Relaxed structures: W3P

In W3P, one P atom in 8 was replaced by S, As or Te. All runs used one cell of 32 atoms, in which the atoms and the lattice relaxed.

W3P (C2), relaxed in r2SCAN (our DFT code):
{"group": "C2", "cell": {"a": 10.943, "b": 9.824, "c": 4.822, "beta": 116.14}, "sites": [["P", "2a", 0, 0.2079, 0], ["P", "2a", 0, 0.7919, 0], ["P", "4c", 0.208, 0, 0.708], ["W", "2b", 0, 0.1458, 0.5], ["W", "2b", 0, 0.8543, 0.5], ["W", "4c", 0.0938, 0.4061, 0.8273], ["W", "4c", 0.0939, 0.5939, 0.3606], ["W", "4c", 0.1458, 0, 0.1458], ["W", "4c", 0.1996, 0.3004, 0.4283], ["W", "4c", 0.1997, 0.6996, 0.9711]]}

W3P (C2), relaxed in PBEsol (our DFT code):
{"group": "C2", "cell": {"a": 10.904, "b": 9.782, "c": 4.816, "beta": 116.21}, "sites": [["P", "2a", 0, 0.2081, 0], ["P", "2a", 0, 0.792, 0], ["P", "4c", 0.208, 0, 0.708], ["W", "2b", 0, 0.1456, 0.5], ["W", "2b", 0, 0.8543, 0.5], ["W", "4c", 0.0938, 0.5938, 0.3617], ["W", "4c", 0.0939, 0.4061, 0.8258], ["W", "4c", 0.1457, 0.0001, 0.1456], ["W", "4c", 0.1999, 0.6999, 0.9716], ["W", "4c", 0.2, 0.3001, 0.4281]]}

W3P (C2), relaxed in SOGGA (VASP):
{"group": "C2", "cell": {"a": 10.884, "b": 9.763, "c": 4.809, "beta": 116.22}, "sites": [["P", "2a", 0, 0.2081, 0], ["P", "2a", 0, 0.792, 0], ["P", "4c", 0.2081, 0, 0.708], ["W", "2b", 0, 0.1454, 0.5], ["W", "2b", 0, 0.8544, 0.5], ["W", "4c", 0.0938, 0.5939, 0.3613], ["W", "4c", 0.0939, 0.4061, 0.8263], ["W", "4c", 0.1455, 0, 0.1454], ["W", "4c", 0.2, 0.7, 0.9712], ["W", "4c", 0.2001, 0.2999, 0.4287]]}

W3P (C2), relaxed in HSE06 (our DFT code):
{"group": "C2", "cell": {"a": 10.917, "b": 9.806, "c": 4.802, "beta": 116.08}, "sites": [["P", "2a", 0, 0.2082, 0], ["P", "2a", 0, 0.7917, 0], ["P", "4c", 0.2082, 0, 0.7082], ["W", "2b", 0, 0.1459, 0.5], ["W", "2b", 0, 0.8543, 0.5], ["W", "4c", 0.0939, 0.4061, 0.8281], ["W", "4c", 0.094, 0.594, 0.3599], ["W", "4c", 0.1458, 0.9999, 0.1458], ["W", "4c", 0.1993, 0.3006, 0.4282], ["W", "4c", 0.1995, 0.6994, 0.9707]]}

S substituting for P in W3P (C2), 1 in 8, relaxed in r2SCAN (our DFT code):
32
Lattice="4.893 -4.9141 2.3957 4.893 4.9141 -2.3957 0 0.0347 9.6534" pbc="T T T"
W 4.908 3.475 -1.208
W 5.813 0.934 -0.072
W 2.918 1.953 0.139
S 2.034 0.004 1.207
P 7.759 0.004 1.207
P 4.886 2.887 1.211
W 2.918 -1.945 2.274
W 6.852 1.975 2.299
W 5.813 -0.925 2.485
W 3.98 0.953 2.515
W 4.908 -3.467 3.621
W 1.433 0.024 3.625
W 8.356 0.016 3.61
W 4.898 3.5 3.624
W 3.971 -0.915 4.737
W 5.801 0.943 4.74
W 6.851 -1.917 4.937
W 2.927 1.994 4.947
P 4.898 -2.851 6.03
P 2.038 0.022 6.033
P 7.761 0.022 6.033
P 4.898 2.895 6.037
W 2.927 -1.95 7.12
W 6.851 1.961 7.13
W 5.801 -0.899 7.327
W 3.971 0.959 7.33
W 4.898 -3.457 8.443
W 1.433 0.02 8.442
W 8.356 0.028 8.457
W 3.98 -0.909 9.551
W 6.852 -1.932 9.768
P 4.886 -2.843 10.856

S substituting for P in W3P (C2), 1 in 8, relaxed in PBEsol (our DFT code):
32
Lattice="4.8757 -4.8896 2.3939 4.8757 4.8896 -2.3939 0 0.0336 9.6442" pbc="T T T"
W 4.895 3.462 -1.203
W 5.791 0.927 -0.079
W 2.907 1.944 0.14
S 2.029 0.004 1.206
P 7.731 0.004 1.206
P 4.868 2.871 1.211
W 2.907 -1.936 2.271
W 6.829 1.97 2.294
W 5.791 -0.919 2.49
W 3.962 0.944 2.518
W 4.895 -3.453 3.614
W 1.425 0.024 3.617
W 8.327 0.016 3.607
W 4.881 3.483 3.621
W 3.958 -0.91 4.724
W 5.782 0.937 4.729
W 6.828 -1.915 4.934
W 2.916 1.986 4.944
P 4.88 -2.837 6.024
P 2.031 0.021 6.028
P 7.732 0.021 6.028
P 4.88 2.879 6.032
W 2.916 -1.944 7.112
W 6.828 1.957 7.122
W 5.782 -0.895 7.326
W 3.958 0.952 7.331
W 4.881 -3.44 8.434
W 1.425 0.018 8.439
W 8.327 0.026 8.448
W 3.962 -0.902 9.538
W 6.829 -1.927 9.761
P 4.868 -2.829 10.844

S substituting for P in W3P (C2), 1 in 8, relaxed in SOGGA (VASP):
32
Lattice="4.8635 -4.884 2.3896 4.8635 4.884 -2.3896 0 0.0324 9.6245" pbc="T T T"
W 4.882 3.46 -1.201
W 5.777 0.926 -0.077
W 2.898 1.944 0.136
S 2.024 0.004 1.203
P 7.711 0.004 1.203
P 4.857 2.867 1.208
W 2.898 -1.936 2.271
W 6.815 1.967 2.292
W 5.777 -0.918 2.483
W 3.951 0.942 2.508
W 4.882 -3.452 3.607
W 1.42 0.023 3.607
W 8.309 0.016 3.601
W 4.868 3.48 3.613
W 3.948 -0.909 4.718
W 5.768 0.935 4.722
W 6.814 -1.913 4.921
W 2.906 1.982 4.93
P 4.867 -2.833 6.012
P 2.025 0.02 6.015
P 7.712 0.02 6.015
P 4.867 2.873 6.019
W 2.906 -1.942 7.1
W 6.814 1.954 7.109
W 5.768 -0.895 7.309
W 3.948 0.949 7.313
W 4.868 -3.439 8.417
W 1.42 0.018 8.423
W 8.309 0.024 8.43
W 3.951 -0.901 9.523
W 6.815 -1.926 9.738
P 4.857 -2.826 10.822

S substituting for P in W3P (C2), 1 in 8, relaxed in HSE06 (our DFT code):
32
Lattice="4.8829 -4.9059 2.3848 4.8829 4.9059 -2.3848 0 0.0358 9.6119" pbc="T T T"
W 4.906 3.471 -1.201
W 5.804 0.938 -0.065
W 2.91 1.946 0.141
S 2.034 0.004 1.201
P 7.744 0.004 1.201
P 4.872 2.879 1.208
W 2.91 -1.937 2.262
W 6.838 1.972 2.29
W 5.804 -0.929 2.468
W 3.97 0.948 2.503
W 4.906 -3.462 3.604
W 1.43 0.026 3.604
W 8.339 0.014 3.592
W 4.886 3.497 3.607
W 3.962 -0.915 4.721
W 5.787 0.942 4.72
W 6.837 -1.912 4.917
W 2.921 1.99 4.924
P 4.888 -2.844 6.004
P 2.035 0.022 6.007
P 7.74 0.022 6.007
P 4.888 2.889 6.011
W 2.921 -1.945 7.091
W 6.837 1.957 7.098
W 5.787 -0.897 7.295
W 3.962 0.96 7.294
W 4.886 -3.452 8.407
W 1.43 0.019 8.411
W 8.339 0.031 8.423
W 3.97 -0.903 9.512
W 6.838 -1.927 9.725
P 4.872 -2.834 10.807

As substituting for P in W3P (C2), 1 in 8, relaxed in r2SCAN (our DFT code):
32
Lattice="4.9351 -4.9207 2.4292 4.9351 4.9207 -2.4292 0 -0.0226 9.6712" pbc="T T T"
W 4.872 3.466 -1.23
W 5.865 0.919 -0.09
W 2.991 1.999 0.074
As 2.043 -0.003 1.209
P 7.804 -0.003 1.209
P 4.945 2.868 1.206
W 2.991 -2.004 2.344
W 6.899 1.949 2.322
W 5.865 -0.925 2.508
W 4.047 0.932 2.521
W 4.872 -3.472 3.648
W 8.429 -0.015 3.64
W 4.93 3.474 3.63
W 1.436 -0.029 3.693
W 4.007 -0.936 4.768
W 5.867 0.909 4.764
W 6.903 -1.988 4.938
W 2.968 1.958 4.94
P 2.063 -0.014 6.045
P 7.816 -0.014 6.045
P 4.939 2.863 6.034
P 4.939 -2.891 6.055
W 2.968 -1.986 7.149
W 6.903 1.96 7.151
W 5.867 -0.937 7.325
W 4.007 0.908 7.321
W 1.436 0.001 8.396
W 8.429 -0.014 8.449
W 4.93 -3.502 8.459
W 4.047 -0.96 9.568
W 6.899 -1.977 9.767
P 4.945 -2.896 10.883

As substituting for P in W3P (C2), 1 in 8, relaxed in PBEsol (our DFT code):
32
Lattice="4.9121 -4.9003 2.425 4.9121 4.9003 -2.425 0 -0.0206 9.6582" pbc="T T T"
W 4.853 3.454 -1.228
W 5.837 0.916 -0.096
W 2.972 1.994 0.079
As 2.036 -0.003 1.207
P 7.767 -0.003 1.207
P 4.921 2.856 1.205
W 2.972 -1.999 2.336
W 6.871 1.944 2.316
W 5.837 -0.921 2.511
W 4.027 0.929 2.524
W 4.853 -3.46 3.642
W 8.391 -0.014 3.633
W 4.907 3.462 3.624
W 1.428 -0.027 3.683
W 3.99 -0.931 4.754
W 5.839 0.906 4.75
W 6.875 -1.981 4.936
W 2.95 1.953 4.936
P 4.916 -2.877 6.046
P 2.052 -0.013 6.036
P 7.779 -0.013 6.036
P 4.916 2.852 6.027
W 2.95 -1.979 7.136
W 6.875 1.955 7.137
W 5.839 -0.932 7.322
W 3.99 0.905 7.319
W 4.907 -3.488 8.449
W 1.428 0.002 8.39
W 8.391 -0.012 8.44
W 4.027 -0.954 9.549
W 6.871 -1.97 9.757
P 4.921 -2.881 10.868

As substituting for P in W3P (C2), 1 in 8, relaxed in SOGGA (VASP):
32
Lattice="4.9024 -4.8894 2.4222 4.9024 4.8894 -2.4222 0 -0.0203 9.6475" pbc="T T T"
W 4.843 3.449 -1.227
W 5.826 0.915 -0.095
W 2.965 1.991 0.076
As 2.033 -0.003 1.206
P 7.75 -0.003 1.206
P 4.911 2.849 1.203
W 2.965 -1.996 2.336
W 6.858 1.941 2.316
W 5.826 -0.92 2.507
W 4.019 0.927 2.521
W 4.843 -3.454 3.639
W 8.377 -0.013 3.629
W 4.898 3.456 3.62
W 1.424 -0.027 3.679
W 5.828 0.905 4.747
W 3.982 -0.929 4.751
W 6.862 -1.978 4.928
W 2.943 1.95 4.928
P 4.906 -2.871 6.039
P 2.049 -0.013 6.03
P 7.763 -0.013 6.03
P 4.906 2.845 6.02
W 2.943 -1.975 7.131
W 6.862 1.953 7.132
W 5.828 -0.93 7.313
W 3.982 0.904 7.308
W 4.898 -3.481 8.439
W 1.424 0.002 8.38
W 8.377 -0.012 8.431
W 4.019 -0.953 9.539
W 6.858 -1.967 9.744
P 4.911 -2.874 10.856

As substituting for P in W3P (C2), 1 in 8, relaxed in HSE06 (our DFT code):
32
Lattice="4.9257 -4.9116 2.4199 4.9257 4.9116 -2.4199 0 -0.0252 9.6288" pbc="T T T"
W 4.864 3.46 -1.224
W 5.856 0.917 -0.085
W 2.989 1.991 0.071
As 2.042 -0.003 1.204
P 7.789 -0.003 1.204
P 4.936 2.859 1.202
W 2.989 -1.997 2.337
W 6.884 1.942 2.313
W 5.856 -0.923 2.492
W 4.039 0.928 2.505
W 4.864 -3.467 3.631
W 8.414 -0.016 3.625
W 4.919 3.464 3.614
W 1.434 -0.03 3.676
W 5.856 0.906 4.748
W 3.997 -0.938 4.751
W 6.887 -1.985 4.915
W 2.963 1.951 4.917
P 4.929 -2.884 6.029
P 2.06 -0.016 6.018
P 7.799 -0.016 6.018
P 4.929 2.853 6.007
W 2.963 -1.982 7.119
W 6.887 1.954 7.121
W 5.856 -0.937 7.288
W 3.997 0.907 7.285
W 4.919 -3.496 8.422
W 1.434 -0.001 8.36
W 8.414 -0.015 8.411
W 4.039 -0.959 9.531
W 6.884 -1.973 9.723
P 4.936 -2.89 10.834

Te substituting for P in W3P (C2), 1 in 8, relaxed in r2SCAN (our DFT code):
32
Lattice="4.9864 -4.9235 2.4623 4.9864 4.9235 -2.4623 0 -0.0521 9.7444" pbc="T T T"
W 4.821 3.446 -1.289
W 5.936 0.931 -0.098
W 3.083 2.057 0.031
Te 2.041 -0.007 1.218
P 7.854 -0.007 1.218
P 4.996 2.86 1.232
W 6.956 1.935 2.347
W 3.083 -2.07 2.405
W 5.936 -0.944 2.534
W 4.133 0.926 2.605
W 4.821 -3.459 3.725
W 8.511 -0.039 3.681
W 4.969 3.461 3.66
W 1.45 -0.066 3.817
W 4.051 -0.953 4.835
W 5.945 0.884 4.805
W 6.968 -2.015 4.977
W 3.004 1.963 4.987
P 5.008 -2.919 6.125
P 2.11 -0.033 6.09
P 7.899 -0.033 6.09
P 5.008 2.854 6.055
W 3.004 -2.029 7.193
W 6.968 1.95 7.203
W 4.051 0.888 7.346
W 5.945 -0.949 7.375
W 1.45 0.001 8.364
W 4.969 -3.526 8.52
W 8.511 -0.026 8.499
W 4.133 -0.992 9.576
W 6.956 -2 9.833
P 4.996 -2.926 10.949

Te substituting for P in W3P (C2), 1 in 8, relaxed in PBEsol (our DFT code):
32
Lattice="4.9579 -4.9062 2.4549 4.9579 4.9062 -2.4549 0 -0.0461 9.7268" pbc="T T T"
W 4.802 3.435 -1.281
W 5.898 0.924 -0.106
W 3.049 2.055 0.04
Te 2.035 -0.006 1.216
P 7.809 -0.006 1.216
P 4.97 2.851 1.225
W 6.921 1.932 2.342
W 3.049 -2.067 2.391
W 5.898 -0.936 2.538
W 4.108 0.933 2.602
W 4.802 -3.447 3.712
W 8.464 -0.033 3.67
W 4.943 3.454 3.653
W 1.439 -0.062 3.799
W 4.03 -0.945 4.814
W 5.91 0.885 4.791
W 6.933 -2.002 4.974
W 2.982 1.959 4.981
P 4.977 2.846 6.048
P 4.977 -2.904 6.111
P 2.094 -0.029 6.079
P 7.857 -0.029 6.079
W 2.982 -2.016 7.177
W 6.933 1.945 7.184
W 4.03 0.887 7.345
W 5.91 -0.942 7.367
W 1.439 0.004 8.36
W 4.943 -3.512 8.506
W 8.464 -0.024 8.489
W 4.108 -0.991 9.556
W 6.921 -1.99 9.816
P 4.97 -2.909 10.934

Te substituting for P in W3P (C2), 1 in 8, relaxed in SOGGA (VASP):
32
Lattice="4.9472 -4.8968 2.4495 4.9472 4.8968 -2.4495 0 -0.0437 9.7101" pbc="T T T"
W 4.796 3.431 -1.276
W 5.885 0.923 -0.104
W 3.038 2.051 0.04
Te 2.032 -0.005 1.214
P 7.792 -0.005 1.214
P 4.96 2.846 1.221
W 6.908 1.931 2.341
W 3.038 -2.062 2.387
W 5.885 -0.934 2.531
W 4.099 0.935 2.593
W 4.934 3.45 3.646
W 4.796 -3.442 3.704
W 8.448 -0.031 3.663
W 1.434 -0.06 3.79
W 4.021 -0.942 4.806
W 5.897 0.885 4.785
W 6.919 -1.998 4.963
W 2.975 1.956 4.969
P 4.965 2.841 6.038
P 4.965 -2.895 6.099
P 2.089 -0.027 6.069
P 7.84 -0.027 6.069
W 2.975 -2.011 7.168
W 6.919 1.944 7.174
W 4.021 0.887 7.331
W 5.897 -0.94 7.353
W 1.434 0.005 8.348
W 4.934 -3.505 8.491
W 8.448 -0.023 8.475
W 4.099 -0.99 9.545
W 6.908 -1.985 9.797
P 4.96 -2.901 10.917

Te substituting for P in W3P (C2), 1 in 8, relaxed in HSE06 (our DFT code):
32
Lattice="4.9791 -4.9155 2.4525 4.9791 4.9155 -2.4525 0 -0.0569 9.6959" pbc="T T T"
W 4.819 3.442 -1.283
W 5.931 0.93 -0.079
W 3.092 2.048 0.022
Te 2.044 -0.007 1.212
P 7.851 -0.007 1.212
P 4.982 2.854 1.233
W 6.94 1.93 2.335
W 3.092 -2.063 2.402
W 5.931 -0.945 2.503
W 4.123 0.911 2.595
W 4.958 3.453 3.642
W 4.819 -3.457 3.707
W 8.497 -0.043 3.661
W 1.447 -0.066 3.796
W 4.041 -0.956 4.818
W 5.934 0.882 4.782
W 6.958 -2.013 4.947
W 2.999 1.957 4.965
P 5.003 2.843 6.025
P 5.003 -2.914 6.095
P 2.106 -0.036 6.06
P 7.883 -0.036 6.06
W 2.999 -2.028 7.155
W 6.958 1.942 7.173
W 5.934 -0.953 7.337
W 4.041 0.885 7.302
W 1.447 -0.005 8.323
W 4.958 -3.524 8.477
W 8.497 -0.028 8.459
W 4.123 -0.982 9.524
W 6.94 -2.001 9.785
P 4.982 -2.925 10.887
